Relaxed structures: ZnGeO3

Shear strain was applied to ZnGeO3 between [0001] and [1-100]. The strain is the decrease of the right angle between them, in hundredths of a radian. Only the atoms relaxed in the strained cells.

ZnGeO3 (R-3), +0.75% shear strain between [0001] and [1-100], relaxed in HSE06 (VASP):
{"group": "P-1", "cell": {"a": 4.968, "b": 4.968, "c": 5.437, "alpha": 116.83, "beta": 90.0, "gamma": 120.0}, "sites": [["Ge", "2i", 0.3435, 0.6871, 0.0304], ["O", "2i", 0.0606, 0.5135, 0.2274], ["O", "2i", 0.2875, 0.2276, 0.7733], ["O", "2i", 0.4516, 0.164, 0.2262], ["Zn", "2i", 0.1318, 0.2636, 0.3979]]}

ZnGeO3 (R-3), +0.75% shear strain between [0001] and [1-100], relaxed in PBEsol (GPAW):
{"group": "P-1", "cell": {"a": 4.989, "b": 4.989, "c": 5.418, "alpha": 117.06, "beta": 90.0, "gamma": 120.0}, "sites": [["Ge", "2i", 0.3438, 0.6877, 0.0314], ["O", "2i", 0.0603, 0.5145, 0.2323], ["O", "2i", 0.2836, 0.224, 0.7686], ["O", "2i", 0.4529, 0.169, 0.2311], ["Zn", "2i", 0.1318, 0.2635, 0.3976]]}

ZnGeO3 (R-3), +0.75% shear strain between [0001] and [1-100], relaxed in r2SCAN (VASP):
{"group": "P-1", "cell": {"a": 4.976, "b": 4.976, "c": 5.423, "alpha": 116.95, "beta": 90.0, "gamma": 120.0}, "sites": [["Ge", "2i", 0.3438, 0.6877, 0.0313], ["O", "2i", 0.0607, 0.5138, 0.2297], ["O", "2i", 0.2856, 0.2255, 0.7711], ["O", "2i", 0.4518, 0.1661, 0.2285], ["Zn", "2i", 0.1318, 0.2636, 0.398]]}

ZnGeO3 (R-3), +1.5% shear strain between [0001] and [1-100], relaxed in HSE06 (VASP):
{"group": "P-1", "cell": {"a": 4.968, "b": 4.968, "c": 5.419, "alpha": 116.57, "beta": 90.0, "gamma": 120.0}, "sites": [["Ge", "2i", 0.3436, 0.6872, 0.0304], ["O", "2i", 0.0602, 0.5132, 0.228], ["O", "2i", 0.288, 0.229, 0.7734], ["O", "2i", 0.4502, 0.1621, 0.2256], ["Zn", "2i", 0.1309, 0.2618, 0.3977]]}

ZnGeO3 (R-3), +1.5% shear strain between [0001] and [1-100], relaxed in PBEsol (GPAW):
{"group": "P-1", "cell": {"a": 4.989, "b": 4.989, "c": 5.4, "alpha": 116.8, "beta": 90.0, "gamma": 120.0}, "sites": [["Ge", "2i", 0.3438, 0.6878, 0.0313], ["O", "2i", 0.06, 0.5143, 0.2329], ["O", "2i", 0.284, 0.2254, 0.7689], ["O", "2i", 0.4516, 0.1672, 0.2306], ["Zn", "2i", 0.1309, 0.2617, 0.3974]]}

ZnGeO3 (R-3), +1.5% shear strain between [0001] and [1-100], relaxed in r2SCAN (VASP):
{"group": "P-1", "cell": {"a": 4.976, "b": 4.976, "c": 5.404, "alpha": 116.7, "beta": 90.0, "gamma": 120.0}, "sites": [["Ge", "2i", 0.3438, 0.6878, 0.0313], ["O", "2i", 0.0604, 0.5135, 0.2303], ["O", "2i", 0.2861, 0.2269, 0.7712], ["O", "2i", 0.4504, 0.1642, 0.2279], ["Zn", "2i", 0.1309, 0.2618, 0.398]]}

ZnGeO3 (R-3), +2.25% shear strain between [0001] and [1-100], relaxed in HSE06 (VASP):
{"group": "P-1", "cell": {"a": 4.968, "b": 4.968, "c": 5.4, "alpha": 116.31, "beta": 90.0, "gamma": 120.0}, "sites": [["Ge", "2i", 0.3436, 0.6873, 0.0303], ["O", "2i", 0.0599, 0.5128, 0.2286], ["O", "2i", 0.2884, 0.2304, 0.7735], ["O", "2i", 0.4488, 0.1601, 0.225], ["Zn", "2i", 0.1299, 0.26, 0.3974]]}

ZnGeO3 (R-3), +2.25% shear strain between [0001] and [1-100], relaxed in PBEsol (GPAW):
{"group": "P-1", "cell": {"a": 4.989, "b": 4.989, "c": 5.381, "alpha": 116.54, "beta": 90.0, "gamma": 120.0}, "sites": [["Ge", "2i", 0.3438, 0.6879, 0.0312], ["O", "2i", 0.0597, 0.514, 0.2336], ["O", "2i", 0.2845, 0.2267, 0.7691], ["O", "2i", 0.4502, 0.1653, 0.2301], ["Zn", "2i", 0.13, 0.26, 0.3972]]}

ZnGeO3 (R-3), +2.25% shear strain between [0001] and [1-100], relaxed in r2SCAN (VASP):
{"group": "P-1", "cell": {"a": 4.976, "b": 4.976, "c": 5.386, "alpha": 116.44, "beta": 90.0, "gamma": 120.0}, "sites": [["Ge", "2i", 0.3438, 0.6879, 0.0312], ["O", "2i", 0.0601, 0.5132, 0.2309], ["O", "2i", 0.2865, 0.2283, 0.7714], ["O", "2i", 0.4491, 0.1623, 0.2274], ["Zn", "2i", 0.1299, 0.2601, 0.3976]]}
